Relaxed structures: Nb6VPt

In Nb6VPt, every V atom was replaced by Ti, Ge or Mo. Each began in the structure of Nb6VPt, and the atoms and the lattice relaxed within its symmetry.

Nb6VPt (Pm-3), relaxed in PBEsol (our DFT code):
{"group": "Pm-3", "cell": {"a": 5.126}, "sites": [["Nb", "6f", 0, 0.5, 0.248], ["Pt", "1b", 0.5, 0.5, 0.5], ["V", "1a", 0, 0, 0]]}

Nb6VPt (Pm-3), relaxed in vdW-DF-cx (Quantum ESPRESSO):
{"group": "Pm-3", "cell": {"a": 5.129}, "sites": [["Nb", "6f", 0, 0.5, 0.2479], ["Pt", "1b", 0.5, 0.5, 0.5], ["V", "1a", 0, 0, 0]]}

Nb6VPt (Pm-3), relaxed in SG4 (VASP):
{"group": "Pm-3", "cell": {"a": 5.126}, "sites": [["Nb", "6f", 0, 0.5, 0.2482], ["Pt", "1b", 0.5, 0.5, 0.5], ["V", "1a", 0, 0, 0]]}

Nb6VPt (Pm-3), relaxed in LAK (VASP):
{"group": "Pm-3", "cell": {"a": 5.235}, "sites": [["Nb", "6f", 0, 0.5, 0.2483], ["Pt", "1b", 0.5, 0.5, 0.5], ["V", "1a", 0, 0, 0]]}

Nb6VPt (Pm-3), relaxed in HSE06 (our DFT code):
{"group": "Pm-3", "cell": {"a": 5.147}, "sites": [["Nb", "6f", 0, 0.5, 0.2475], ["Pt", "1b", 0.5, 0.5, 0.5], ["V", "1a", 0, 0, 0]]}

Nb6VPt (Pm-3), relaxed in BLYP (SIESTA):
{"group": "Pm-3", "cell": {"a": 5.252}, "sites": [["Nb", "6f", 0, 0.5, 0.2472], ["Pt", "1b", 0.5, 0.5, 0.5], ["V", "1a", 0, 0, 0]]}

Nb6TiPt (Pm-3), relaxed in PBEsol (our DFT code):
{"group": "Pm-3", "cell": {"a": 5.16}, "sites": [["Nb", "6f", 0, 0.5, 0.2515], ["Pt", "1b", 0.5, 0.5, 0.5], ["Ti", "1a", 0, 0, 0]]}

Nb6TiPt (Pm-3), relaxed in SG4 (VASP):
{"group": "Pm-3", "cell": {"a": 5.16}, "sites": [["Nb", "6f", 0, 0.5, 0.2516], ["Pt", "1b", 0.5, 0.5, 0.5], ["Ti", "1a", 0, 0, 0]]}

Nb6TiPt (Pm-3), relaxed in LAK (VASP):
{"group": "Pm-3", "cell": {"a": 5.274}, "sites": [["Nb", "6f", 0, 0.5, 0.2508], ["Pt", "1b", 0.5, 0.5, 0.5], ["Ti", "1a", 0, 0, 0]]}

Nb6TiPt (Pm-3), relaxed in HSE06 (our DFT code):
{"group": "Pm-3", "cell": {"a": 5.186}, "sites": [["Nb", "6f", 0, 0.5, 0.2511], ["Pt", "1b", 0.5, 0.5, 0.5], ["Ti", "1a", 0, 0, 0]]}

Nb6GePt (Pm-3), relaxed in SG4 (VASP):
{"group": "Pm-3", "cell": {"a": 5.119}, "sites": [["Ge", "1a", 0, 0, 0], ["Nb", "6f", 0, 0.5, 0.2516], ["Pt", "1b", 0.5, 0.5, 0.5]]}

Nb6GePt (Pm-3), relaxed in LAK (VASP):
{"group": "Pm-3", "cell": {"a": 5.226}, "sites": [["Ge", "1a", 0, 0, 0], ["Nb", "6f", 0, 0.5, 0.2505], ["Pt", "1b", 0.5, 0.5, 0.5]]}

Nb6GePt (Pm-3), relaxed in HSE06 (our DFT code):
{"group": "Pm-3", "cell": {"a": 5.142}, "sites": [["Ge", "1a", 0, 0, 0], ["Nb", "6f", 0, 0.5, 0.2512], ["Pt", "1b", 0.5, 0.5, 0.5]]}

Nb6MoPt (Pm-3), relaxed in PBEsol (our DFT code):
{"group": "Pm-3", "cell": {"a": 5.149}, "sites": [["Mo", "1a", 0, 0, 0], ["Nb", "6f", 0, 0.5, 0.2482], ["Pt", "1b", 0.5, 0.5, 0.5]]}

Nb6MoPt (Pm-3), relaxed in vdW-DF-cx (Quantum ESPRESSO):
{"group": "Pm-3", "cell": {"a": 5.152}, "sites": [["Mo", "1a", 0, 0, 0], ["Nb", "6f", 0, 0.5, 0.2482], ["Pt", "1b", 0.5, 0.5, 0.5]]}

Nb6MoPt (Pm-3), relaxed in SG4 (VASP):
{"group": "Pm-3", "cell": {"a": 5.149}, "sites": [["Mo", "1a", 0, 0, 0], ["Nb", "6f", 0, 0.5, 0.2484], ["Pt", "1b", 0.5, 0.5, 0.5]]}

Nb6MoPt (Pm-3), relaxed in LAK (VASP):
{"group": "Pm-3", "cell": {"a": 5.259}, "sites": [["Mo", "1a", 0, 0, 0], ["Nb", "6f", 0, 0.5, 0.2482], ["Pt", "1b", 0.5, 0.5, 0.5]]}

Nb6MoPt (Pm-3), relaxed in HSE06 (our DFT code):
{"group": "Pm-3", "cell": {"a": 5.17}, "sites": [["Mo", "1a", 0, 0, 0], ["Nb", "6f", 0, 0.5, 0.2471], ["Pt", "1b", 0.5, 0.5, 0.5]]}

Nb6MoPt (Pm-3), relaxed in BLYP (SIESTA):
{"group": "Pm-3", "cell": {"a": 5.276}, "sites": [["Mo", "1a", 0, 0, 0], ["Nb", "6f", 0, 0.5, 0.2478], ["Pt", "1b", 0.5, 0.5, 0.5]]}
